SrPtAgGa2 (P4/nmm)

The starting structure is a calculated one from the Open Quantum Materials Database.

We optimised the atoms and lattice with plane-wave r2SCAN in our DFT code, keeping the symmetry. For comparison we relaxed it with PBEsol (our DFT code) and the machine-learned potential PET-OMat-S.

Computing times, on virtual CPUs of a shared AMD EPYC server
Method | k-points | One run
r2SCAN (our DFT code) | 7×7×3 | 58 s on 1 CPU
r2SCAN (VASP) | 7×7×3 | not given
PBEsol (our DFT code) | 7×7×3 | 30 s on 1 CPU
r2SCAN+SOC (our DFT code) | 7×7×3 | 69 s on 2 CPUs
r2SCAN-L (VASP) | 7×7×3 | not given
HSE06 (our DFT code) | 7×7×3 | 1.9 min on 6 CPUs
HSE12s (our DFT code) | 7×7×3 | 2.6 min on 6 CPUs
PET-OMat-S | n/a | under 1 s on 1 CPU
One run is the wall time to compute the 10-atom cell from scratch, at fixed geometry with those k-points, plus any analysis of its bands, orbitals and charges, which differs between methods.

The density of states is a broadened average over interpolated bands, and can be 20% or more from the value at the Fermi level itself.

{"space_group": "P4/nmm (No. 129, origin choice 1)", "abc_angstrom": [4.498, 4.498, 10.258], "angles": [90, 90, 90], "sites": [["Ga", "2b", 0, 0, 0.5], ["Ga", "2c", 0, 0.5, 0.138], ["Sr", "2c", 0.5, 0, 0.2561], ["Ag", "2a", 0, 0, 0], ["Pt", "2c", 0, 0.5, 0.3802]]}

Property | r2SCAN | PBEsol | PET-OMat-S
Formation energy (eV/atom) | −0.662 | −0.616 | −0.610
Volume per atom (Å³) | 20.76 | 20.26 | 21.36
Bulk modulus (GPa) | n/a | 86 | 72
Density of states at E_F (states/eV per atom) | 0.50 | 0.52 | n/a
Highest phonon at Γ (cm⁻¹) | n/a | 199 | 182

It has no band gap in r2SCAN. It has none in HSE06 or HSE12s either.

At 0 K, PBEsol finds no imaginary vibration at the zone centre.